Relaxed structures: Cd6S5Se

Hydrostatic pressure was applied to Cd6S5Se. The atoms and the lattice relaxed at each pressure.

Cd6S5Se (R3m), at 0.5 GPa, relaxed in r2SCAN (VASP):
{"group": "R3m", "cell": {"a": 4.18, "c": 61.389}, "sites": [["Cd", "3a", 0, 0, 0.0004], ["Cd", "3a", 0, 0, 0.1647], ["Cd", "3a", 0, 0, 0.2789], ["Cd", "3a", 0, 0, 0.3884], ["Cd", "3a", 0, 0, 0.5576], ["Cd", "3a", 0, 0, 0.7766], ["S", "3a", 0, 0, 0.0418], ["S", "3a", 0, 0, 0.3203], ["S", "3a", 0, 0, 0.4299], ["S", "3a", 0, 0, 0.5989], ["S", "3a", 0, 0, 0.818], ["Se", "3a", 0, 0, 0.2079]]}

Cd6S5Se (R3m), at 0.5 GPa, relaxed in PBEsol (Quantum ESPRESSO):
{"group": "R3m", "cell": {"a": 4.145, "c": 60.895}, "sites": [["Cd", "3a", 0, 0, 0.0004], ["Cd", "3a", 0, 0, 0.1647], ["Cd", "3a", 0, 0, 0.2789], ["Cd", "3a", 0, 0, 0.3884], ["Cd", "3a", 0, 0, 0.5576], ["Cd", "3a", 0, 0, 0.7766], ["S", "3a", 0, 0, 0.0418], ["S", "3a", 0, 0, 0.3203], ["S", "3a", 0, 0, 0.4299], ["S", "3a", 0, 0, 0.5989], ["S", "3a", 0, 0, 0.818], ["Se", "3a", 0, 0, 0.2078]]}

Cd6S5Se (R3m), at 1 GPa, relaxed in r2SCAN (VASP):
{"group": "R3m", "cell": {"a": 4.169, "c": 61.232}, "sites": [["Cd", "3a", 0, 0, 0.2234], ["Cd", "3a", 0, 0, 0.4424], ["Cd", "3a", 0, 0, 0.6116], ["Cd", "3a", 0, 0, 0.7211], ["Cd", "3a", 0, 0, 0.8353], ["Cd", "3a", 0, 0, 0.9996], ["S", "3a", 0, 0, 0.182], ["S", "3a", 0, 0, 0.4011], ["S", "3a", 0, 0, 0.5701], ["S", "3a", 0, 0, 0.6797], ["S", "3a", 0, 0, 0.9582], ["Se", "3a", 0, 0, 0.7922]]}

Cd6S5Se (R3m), at 1 GPa, relaxed in PBEsol (Quantum ESPRESSO):
{"group": "R3m", "cell": {"a": 4.134, "c": 60.736}, "sites": [["Cd", "3a", 0, 0, 0.2234], ["Cd", "3a", 0, 0, 0.4423], ["Cd", "3a", 0, 0, 0.6116], ["Cd", "3a", 0, 0, 0.7211], ["Cd", "3a", 0, 0, 0.8353], ["Cd", "3a", 0, 0, 0.9996], ["S", "3a", 0, 0, 0.182], ["S", "3a", 0, 0, 0.4011], ["S", "3a", 0, 0, 0.5701], ["S", "3a", 0, 0, 0.6797], ["S", "3a", 0, 0, 0.9582], ["Se", "3a", 0, 0, 0.7922]]}

Cd6S5Se (R3m), at 2 GPa, relaxed in r2SCAN (VASP):
{"group": "R3m", "cell": {"a": 4.147, "c": 60.924}, "sites": [["Cd", "3a", 0, 0, 0.0004], ["Cd", "3a", 0, 0, 0.1647], ["Cd", "3a", 0, 0, 0.2789], ["Cd", "3a", 0, 0, 0.3884], ["Cd", "3a", 0, 0, 0.5576], ["Cd", "3a", 0, 0, 0.7766], ["S", "3a", 0, 0, 0.0418], ["S", "3a", 0, 0, 0.3203], ["S", "3a", 0, 0, 0.4299], ["S", "3a", 0, 0, 0.5989], ["S", "3a", 0, 0, 0.818], ["Se", "3a", 0, 0, 0.2078]]}

Cd6S5Se (R3m), at 2 GPa, relaxed in PBEsol (Quantum ESPRESSO):
{"group": "R3m", "cell": {"a": 4.113, "c": 60.435}, "sites": [["Cd", "3a", 0, 0, 0.0004], ["Cd", "3a", 0, 0, 0.1647], ["Cd", "3a", 0, 0, 0.2789], ["Cd", "3a", 0, 0, 0.3884], ["Cd", "3a", 0, 0, 0.5577], ["Cd", "3a", 0, 0, 0.7765], ["S", "3a", 0, 0, 0.0418], ["S", "3a", 0, 0, 0.3203], ["S", "3a", 0, 0, 0.4299], ["S", "3a", 0, 0, 0.599], ["S", "3a", 0, 0, 0.818], ["Se", "3a", 0, 0, 0.2078]]}
